Relaxed structures: Cd3ZnSe2Te2

One point defect at a time was put into Cd3ZnSe2Te2: Cd vacancy (site 3 of 3); Zn-on-Cd antisite (site 3 of 3); Cd-on-Te antisite (next to 4 Cd). The perfect cell has 32 atoms. Its lattice was held, and the atoms relaxed.

A neutral Cd vacancy (site 3 of 3) in Cd3ZnSe2Te2 (Pmm2), 32-atom cell, relaxed in HSE06:
{"group": "Fmm2", "cell": {"a": 8.846, "b": 17.584, "c": 25.078}, "sites": [["Cd", "4a", 0, 0, 0.2562], ["Cd", "4a", 0, 0, 0.7526], ["Cd", "4a", 0, 0, 0.9852], ["Cd", "8c", 0, 0.2371, 0.9822], ["Cd", "8c", 0, 0.2482, 0.2482], ["Cd", "16e", 0.2442, 0.1195, 0.6301], ["Se", "8b", 0.25, 0.25, 0.1862], ["Se", "8b", 0.25, 0.25, 0.4279], ["Se", "8d", 0.2402, 0, 0.4353], ["Se", "8d", 0.245, 0, 0.1948], ["Te", "8c", 0, 0.0793, 0.5607], ["Te", "8c", 0, 0.1272, 0.0615], ["Te", "8c", 0, 0.1273, 0.8195], ["Te", "8c", 0, 0.1274, 0.3217], ["Zn", "16e", 0.2482, 0.1145, 0.8798]]}

A neutral Cd vacancy (site 3 of 3) in Cd3ZnSe2Te2 (Pmm2), 32-atom cell, relaxed in PBEsol:
{"group": "Fmm2", "cell": {"a": 8.752, "b": 17.41, "c": 24.76}, "sites": [["Cd", "4a", 0, 0, 0.4936], ["Cd", "4a", 0, 0, 0.7649], ["Cd", "4a", 0, 0, 0.9977], ["Cd", "8c", 0, 0.2432, 0.7655], ["Cd", "8c", 0, 0.2477, 0.5019], ["Cd", "16e", 0.2415, 0.1198, 0.1211], ["Se", "8b", 0.25, 0.25, 0.0641], ["Se", "8b", 0.25, 0.25, 0.3219], ["Se", "8d", 0.2363, 0, 0.3133], ["Se", "8d", 0.2451, 0, 0.5559], ["Te", "8c", 0, 0.0817, 0.1928], ["Te", "8c", 0, 0.1273, 0.9301], ["Te", "8c", 0, 0.1276, 0.4272], ["Te", "8c", 0, 0.1278, 0.6888], ["Zn", "16e", 0.2468, 0.115, 0.8692]]}

A neutral Cd vacancy (site 3 of 3) in Cd3ZnSe2Te2 (Pmm2), 32-atom cell, relaxed in r2SCAN:
{"group": "Fmm2", "cell": {"a": 8.828, "b": 17.542, "c": 25.016}, "sites": [["Cd", "4a", 0, 0, 0.4934], ["Cd", "4a", 0, 0, 0.7652], ["Cd", "4a", 0, 0, 0.9975], ["Cd", "8c", 0, 0.241, 0.7667], ["Cd", "8c", 0, 0.2479, 0.5017], ["Cd", "16e", 0.2431, 0.1197, 0.1204], ["Se", "8b", 0.25, 0.25, 0.0638], ["Se", "8b", 0.25, 0.25, 0.322], ["Se", "8d", 0.2391, 0, 0.3148], ["Se", "8d", 0.2448, 0, 0.5554], ["Te", "8c", 0, 0.0806, 0.1911], ["Te", "8c", 0, 0.1272, 0.93], ["Te", "8c", 0, 0.1275, 0.4274], ["Te", "8c", 0, 0.1279, 0.6888], ["Zn", "16e", 0.2474, 0.1148, 0.8698]]}

A neutral Zn-on-Cd antisite (site 3 of 3) in Cd3ZnSe2Te2 (Pmm2), 32-atom cell, relaxed in HSE06:
{"group": "Fmm2", "cell": {"a": 8.846, "b": 17.584, "c": 25.078}, "sites": [["Cd", "4a", 0, 0, 0.2496], ["Cd", "4a", 0, 0, 0.7507], ["Cd", "4a", 0, 0, 0.9913], ["Cd", "8c", 0, 0.2482, 0.4908], ["Cd", "8c", 0, 0.2493, 0.7503], ["Cd", "16e", 0.247, 0.1244, 0.6279], ["Se", "8b", 0.25, 0.25, 0.1891], ["Se", "8b", 0.25, 0.25, 0.4305], ["Se", "8d", 0.2388, 0, 0.4341], ["Se", "8d", 0.2489, 0, 0.6897], ["Te", "8c", 0, 0.1187, 0.5566], ["Te", "8c", 0, 0.1243, 0.8215], ["Te", "8c", 0, 0.1249, 0.3198], ["Te", "8c", 0, 0.1263, 0.0602], ["Zn", "4a", 0, 0, 0.4904], ["Zn", "16e", 0.2477, 0.1239, 0.3803]]}

A neutral Zn-on-Cd antisite (site 3 of 3) in Cd3ZnSe2Te2 (Pmm2), 32-atom cell, relaxed in PBEsol:
{"group": "Fmm2", "cell": {"a": 8.752, "b": 17.41, "c": 24.76}, "sites": [["Cd", "4a", 0, 0, 0.5003], ["Cd", "4a", 0, 0, 0.759], ["Cd", "4a", 0, 0, 0.9991], ["Cd", "8c", 0, 0.2482, 0.2595], ["Cd", "8c", 0, 0.2492, 0.9995], ["Cd", "16e", 0.2466, 0.1245, 0.1221], ["Se", "8b", 0.25, 0.25, 0.0608], ["Se", "8b", 0.25, 0.25, 0.32], ["Se", "8d", 0.2383, 0, 0.316], ["Se", "8d", 0.2488, 0, 0.0602], ["Te", "8c", 0, 0.1184, 0.1937], ["Te", "8c", 0, 0.1242, 0.9281], ["Te", "8c", 0, 0.1249, 0.4299], ["Te", "8c", 0, 0.1264, 0.6899], ["Zn", "4a", 0, 0, 0.2599], ["Zn", "16e", 0.2477, 0.1237, 0.3696]]}

A neutral Zn-on-Cd antisite (site 3 of 3) in Cd3ZnSe2Te2 (Pmm2), 32-atom cell, relaxed in r2SCAN:
{"group": "Fmm2", "cell": {"a": 8.828, "b": 17.542, "c": 25.016}, "sites": [["Cd", "4a", 0, 0, 0.5004], ["Cd", "4a", 0, 0, 0.7592], ["Cd", "4a", 0, 0, 0.999], ["Cd", "8c", 0, 0.2482, 0.2597], ["Cd", "8c", 0, 0.2491, 0.9994], ["Cd", "16e", 0.2466, 0.1245, 0.1221], ["Se", "8b", 0.25, 0.25, 0.0607], ["Se", "8b", 0.25, 0.25, 0.3201], ["Se", "8d", 0.2377, 0, 0.3161], ["Se", "8d", 0.2487, 0, 0.0601], ["Te", "8c", 0, 0.1184, 0.1939], ["Te", "8c", 0, 0.1241, 0.9278], ["Te", "8c", 0, 0.1249, 0.4297], ["Te", "8c", 0, 0.1264, 0.6899], ["Zn", "4a", 0, 0, 0.26], ["Zn", "16e", 0.2474, 0.1237, 0.3696]]}

A neutral Cd-on-Te antisite (next to 4 Cd) in Cd3ZnSe2Te2 (Pmm2), 32-atom cell, relaxed in HSE06:
{"group": "Fmm2", "cell": {"a": 8.846, "b": 17.584, "c": 25.078}, "sites": [["Cd", "4a", 0, 0, 0.6975], ["Cd", "8b", 0.25, 0.25, 0.2461], ["Cd", "8c", 0, 0.087, 0.6016], ["Cd", "8c", 0, 0.127, 0.3788], ["Cd", "8c", 0, 0.1304, 0.8731], ["Cd", "8c", 0, 0.1314, 0.1213], ["Cd", "8d", 0.2476, 0, 0.2677], ["Se", "16e", 0.239, 0.1234, 0.0545], ["Se", "16e", 0.2443, 0.1326, 0.3162], ["Te", "4a", 0, 0, 0.1905], ["Te", "4a", 0, 0, 0.4467], ["Te", "4a", 0, 0, 0.9377], ["Te", "8c", 0, 0.2273, 0.6782], ["Te", "8c", 0, 0.2493, 0.9478], ["Zn", "8b", 0.25, 0.25, 0.0062], ["Zn", "8d", 0.2372, 0, 0.0017]]}

A neutral Cd-on-Te antisite (next to 4 Cd) in Cd3ZnSe2Te2 (Pmm2), 32-atom cell, relaxed in PBEsol:
{"group": "Fmm2", "cell": {"a": 8.752, "b": 17.41, "c": 24.76}, "sites": [["Cd", "4a", 0, 0, 0.3007], ["Cd", "8b", 0.25, 0.25, 0.2547], ["Cd", "8c", 0, 0.0851, 0.3971], ["Cd", "8c", 0, 0.1269, 0.6209], ["Cd", "8c", 0, 0.1304, 0.1273], ["Cd", "8c", 0, 0.1322, 0.879], ["Cd", "8d", 0.2453, 0, 0.733], ["Se", "16e", 0.2399, 0.1233, 0.9454], ["Se", "16e", 0.2436, 0.133, 0.6842], ["Te", "4a", 0, 0, 0.0624], ["Te", "4a", 0, 0, 0.5527], ["Te", "4a", 0, 0, 0.8104], ["Te", "8c", 0, 0.2254, 0.3228], ["Te", "8c", 0, 0.2489, 0.0517], ["Zn", "8b", 0.25, 0.25, 0.4933], ["Zn", "8d", 0.2372, 0, 0.998]]}

A neutral Cd-on-Te antisite (next to 4 Cd) in Cd3ZnSe2Te2 (Pmm2), 32-atom cell, relaxed in r2SCAN:
{"group": "Fmm2", "cell": {"a": 8.828, "b": 17.542, "c": 25.016}, "sites": [["Cd", "4a", 0, 0, 0.302], ["Cd", "8b", 0.25, 0.25, 0.2543], ["Cd", "8c", 0, 0.0856, 0.3977], ["Cd", "8c", 0, 0.1268, 0.6211], ["Cd", "8c", 0, 0.1309, 0.1269], ["Cd", "8c", 0, 0.1316, 0.8791], ["Cd", "8d", 0.2497, 0, 0.7328], ["Se", "16e", 0.2396, 0.1232, 0.9457], ["Se", "16e", 0.244, 0.1328, 0.6839], ["Te", "4a", 0, 0, 0.0622], ["Te", "4a", 0, 0, 0.5528], ["Te", "4a", 0, 0, 0.8096], ["Te", "8c", 0, 0.2263, 0.3224], ["Te", "8c", 0, 0.2494, 0.0514], ["Zn", "8b", 0.25, 0.25, 0.4934], ["Zn", "8d", 0.237, 0, 0.9983]]}
